Trigonal Hf3GeSn2 from first principles

Hf3GeSn2 was derived from Si3GeSn2 (P3m1; itself made from Si by substitution) by replacing Si by Hf.

Method
The geometry is from r2SCAN (VASP, 500 eV cutoff) under symmetry constraints. Single-point runs followed with the hybrid HSE06 (VASP). Values from PBEsol (GPAW) follow a separate relaxation.

Computing times, on virtual CPUs of a shared Intel Xeon server
Method | k-points | One run
r2SCAN (VASP) | 8×8×2 | not given
r2SCAN (GPAW) | 8×8×2 | 16 min on 8 CPUs
PBEsol (GPAW) | 8×8×2 | 96 s on 8 CPUs
HSE06 (VASP) | 8×8×2 | not given
One run is the wall time to compute the 12-atom cell from scratch, at fixed geometry with those k-points, plus any analysis of its bands, orbitals and charges, which differs between methods. HSE06 (VASP) takes its exact exchange from every second k-point along each axis.

An atom moved by 1.4 Å as the cell relaxed, so its bonds may not be those that it was built with. A machine-learned potential finds that this structure, once disturbed, distorts and gains at least 597 meV per atom. HSE06 tends to make a metal's bands too wide and its moments too large, so a GGA is often nearer to measurement. The density of states is a broadened average over interpolated bands, and can be 20% or more from the value at the Fermi level itself.

Structure
The crystal is trigonal (P3m1). Its primitive cell in extended XYZ format, in Å:
12
Lattice="4.4894 0 0 -2.2447 3.8879 0 0 0 19.3062" pbc="T T T"
Hf 2.245 1.296 18.694
Hf 2.245 1.296 5.727
Hf 2.245 1.296 10.117
Hf 0 0 11.983
Hf 0 0 17.149
Hf 0 0 0.785
Ge 0 0 6.788
Ge 0 0 9.356
Sn 0 0 3.92
Sn 2.245 1.296 2.429
Sn 2.245 1.296 13.071
Sn 2.245 1.296 15.819

Stability
At 0 K, the machine-learned potential MACE-MPA-0 finds it unstable, with imaginary vibration at the zone centre (down to 28i cm⁻¹). In r2SCAN it is unstable against its elements.

Properties
Formation energy (eV/atom): r2SCAN gives 0.423, PBEsol gives 0.421
Volume per atom (Å³): r2SCAN gives 28.08, PBEsol gives 27.06
Density of states within 0.4 eV of E_F (states/eV per atom): r2SCAN gives 0.81, HSE06 gives 0.62, PBEsol gives 0.92

It has no band gap in r2SCAN, and the states at the Fermi level are mainly Hf d. It has none in HSE06 either.